Relaxed structures: TaRh2Zn

In TaRh2Zn, every Ta atom was replaced by Ti, Mo or Hf. Each began in the structure of TaRh2Zn, and the atoms and the lattice relaxed within its symmetry.

TaRh2Zn (Pmmm), relaxed in PBEsol (our DFT code):
{"group": "Pmmm", "cell": {"a": 2.9, "b": 3.44, "c": 5.767}, "sites": [["Rh", "2t", 0.5, 0.5, 0.2573], ["Ta", "1a", 0, 0, 0], ["Zn", "1c", 0, 0, 0.5]]}

TaRh2Zn (Pmmm), relaxed in optB86b-vdW (VASP):
{"group": "Pmmm", "cell": {"a": 2.921, "b": 3.458, "c": 5.806}, "sites": [["Rh", "2t", 0.5, 0.5, 0.2567], ["Ta", "1a", 0, 0, 0], ["Zn", "1c", 0, 0, 0.5]]}

TaRh2Zn (Pmmm), relaxed in r2SCAN+SOC (our DFT code):
{"group": "Pmmm", "cell": {"a": 2.945, "b": 3.425, "c": 5.794}, "sites": [["Rh", "2t", 0.5, 0.5, 0.2554], ["Ta", "1a", 0, 0, 0], ["Zn", "1c", 0, 0, 0.5]]}

TaRh2Zn (Pmmm), relaxed in r2SCAN-L (VASP):
{"group": "Pmmm", "cell": {"a": 2.949, "b": 3.458, "c": 5.835}, "sites": [["Rh", "2t", 0.5, 0.5, 0.256], ["Ta", "1a", 0, 0, 0], ["Zn", "1c", 0, 0, 0.5]]}

TaRh2Zn (Pmmm), relaxed in HSE06 (our DFT code):
{"group": "Pmmm", "cell": {"a": 3.035, "b": 3.355, "c": 5.779}, "sites": [["Rh", "2t", 0.5, 0.5, 0.2491], ["Ta", "1a", 0, 0, 0], ["Zn", "1c", 0, 0, 0.5]]}

TiRh2Zn (started in Pmmm), relaxed in PBEsol (our DFT code):
{"group": "P4/mmm", "cell": {"a": 3.06, "c": 5.866}, "sites": [["Rh", "2h", 0.5, 0.5, 0.248], ["Ti", "1a", 0, 0, 0], ["Zn", "1b", 0, 0, 0.5]]}

TiRh2Zn (Pmmm), relaxed in optB86b-vdW (VASP):
{"group": "Pmmm", "cell": {"a": 3.076, "b": 3.082, "c": 5.905}, "sites": [["Rh", "2t", 0.5, 0.5, 0.2472], ["Ti", "1a", 0, 0, 0], ["Zn", "1c", 0, 0, 0.5]]}

TiRh2Zn (Pmmm), relaxed in r2SCAN+SOC (our DFT code):
{"group": "Pmmm", "cell": {"a": 3.071, "b": 3.076, "c": 5.905}, "sites": [["Rh", "2t", 0.5, 0.5, 0.248], ["Ti", "1a", 0, 0, 0], ["Zn", "1c", 0, 0, 0.5]]}

TiRh2Zn (Pmmm), relaxed in r2SCAN-L (VASP):
{"group": "Pmmm", "cell": {"a": 3.09, "b": 3.095, "c": 5.938}, "sites": [["Rh", "2t", 0.5, 0.5, 0.2474], ["Ti", "1a", 0, 0, 0], ["Zn", "1c", 0, 0, 0.5]]}

TiRh2Zn (Pmmm), relaxed in HSE06 (our DFT code):
{"group": "Pmmm", "cell": {"a": 3.057, "b": 3.062, "c": 5.941}, "sites": [["Rh", "2t", 0.5, 0.5, 0.2448], ["Ti", "1a", 0, 0, 0], ["Zn", "1c", 0, 0, 0.5]]}

MoRh2Zn (Pmmm), relaxed in PBEsol (our DFT code):
{"group": "Pmmm", "cell": {"a": 2.764, "b": 3.627, "c": 5.521}, "sites": [["Mo", "1a", 0, 0, 0], ["Rh", "2t", 0.5, 0.5, 0.2517], ["Zn", "1c", 0, 0, 0.5]]}

MoRh2Zn (Pmmm), relaxed in optB86b-vdW (VASP):
{"group": "Pmmm", "cell": {"a": 2.783, "b": 3.648, "c": 5.561}, "sites": [["Mo", "1a", 0, 0, 0], ["Rh", "2t", 0.5, 0.5, 0.2514], ["Zn", "1c", 0, 0, 0.5]]}

MoRh2Zn (Pmmm), relaxed in r2SCAN+SOC (our DFT code):
{"group": "Pmmm", "cell": {"a": 2.781, "b": 3.622, "c": 5.583}, "sites": [["Mo", "1a", 0, 0, 0], ["Rh", "2t", 0.5, 0.5, 0.2521], ["Zn", "1c", 0, 0, 0.5]]}

MoRh2Zn (Pmmm), relaxed in r2SCAN-L (VASP):
{"group": "Pmmm", "cell": {"a": 2.8, "b": 3.653, "c": 5.606}, "sites": [["Mo", "1a", 0, 0, 0], ["Rh", "2t", 0.5, 0.5, 0.2516], ["Zn", "1c", 0, 0, 0.5]]}

MoRh2Zn (Pmmm), relaxed in HSE06 (our DFT code):
{"group": "Pmmm", "cell": {"a": 2.767, "b": 3.586, "c": 5.627}, "sites": [["Mo", "1a", 0, 0, 0], ["Rh", "2t", 0.5, 0.5, 0.2494], ["Zn", "1c", 0, 0, 0.5]]}

HfRh2Zn (started in Pmmm), relaxed in PBEsol (our DFT code):
{"group": "P4/mmm", "cell": {"a": 3.179, "c": 5.926}, "sites": [["Hf", "1a", 0, 0, 0], ["Rh", "2h", 0.5, 0.5, 0.2604], ["Zn", "1b", 0, 0, 0.5]]}

HfRh2Zn (Pmmm), relaxed in r2SCAN+SOC (our DFT code):
{"group": "Pmmm", "cell": {"a": 3.189, "b": 3.193, "c": 5.971}, "sites": [["Hf", "1a", 0, 0, 0], ["Rh", "2t", 0.5, 0.5, 0.26], ["Zn", "1c", 0, 0, 0.5]]}

HfRh2Zn (started in Pmmm), relaxed in r2SCAN-L (VASP):
{"group": "P4/mmm", "cell": {"a": 3.209, "c": 5.992}, "sites": [["Hf", "1a", 0, 0, 0], ["Rh", "2h", 0.5, 0.5, 0.2591], ["Zn", "1b", 0, 0, 0.5]]}

HfRh2Zn (Pmmm), held on the lattice of TaRh2Zn, relaxed in r2SCAN (our DFT code):
{"group": "Pmmm", "cell": {"a": 2.933, "b": 3.432, "c": 5.802}, "sites": [["Hf", "1a", 0, 0, 0], ["Rh", "2t", 0.5, 0.5, 0.2628], ["Zn", "1c", 0, 0, 0.5]]}

HfRh2Zn (Pmmm), held on the lattice of TaRh2Zn, relaxed in PBEsol (our DFT code):
{"group": "Pmmm", "cell": {"a": 2.9, "b": 3.44, "c": 5.767}, "sites": [["Hf", "1a", 0, 0, 0], ["Rh", "2t", 0.5, 0.5, 0.2631], ["Zn", "1c", 0, 0, 0.5]]}

HfRh2Zn (Pmmm), held on the lattice of TaRh2Zn, relaxed in optB86b-vdW (VASP):
{"group": "Pmmm", "cell": {"a": 2.921, "b": 3.458, "c": 5.806}, "sites": [["Hf", "1a", 0, 0, 0], ["Rh", "2t", 0.5, 0.5, 0.2617], ["Zn", "1c", 0, 0, 0.5]]}

HfRh2Zn (Pmmm), held on the lattice of TaRh2Zn, relaxed in r2SCAN+SOC (our DFT code):
{"group": "Pmmm", "cell": {"a": 2.945, "b": 3.425, "c": 5.794}, "sites": [["Hf", "1a", 0, 0, 0], ["Rh", "2t", 0.5, 0.5, 0.2625], ["Zn", "1c", 0, 0, 0.5]]}

HfRh2Zn (Pmmm), held on the lattice of TaRh2Zn, relaxed in r2SCAN-L (VASP):
{"group": "Pmmm", "cell": {"a": 2.949, "b": 3.458, "c": 5.835}, "sites": [["Hf", "1a", 0, 0, 0], ["Rh", "2t", 0.5, 0.5, 0.2617], ["Zn", "1c", 0, 0, 0.5]]}

HfRh2Zn (Pmmm), held on the lattice of TaRh2Zn, relaxed in HSE06 (our DFT code):
{"group": "Pmmm", "cell": {"a": 3.035, "b": 3.355, "c": 5.78}, "sites": [["Hf", "1a", 0, 0, 0], ["Rh", "2t", 0.5, 0.5, 0.2604], ["Zn", "1c", 0, 0, 0.5]]}
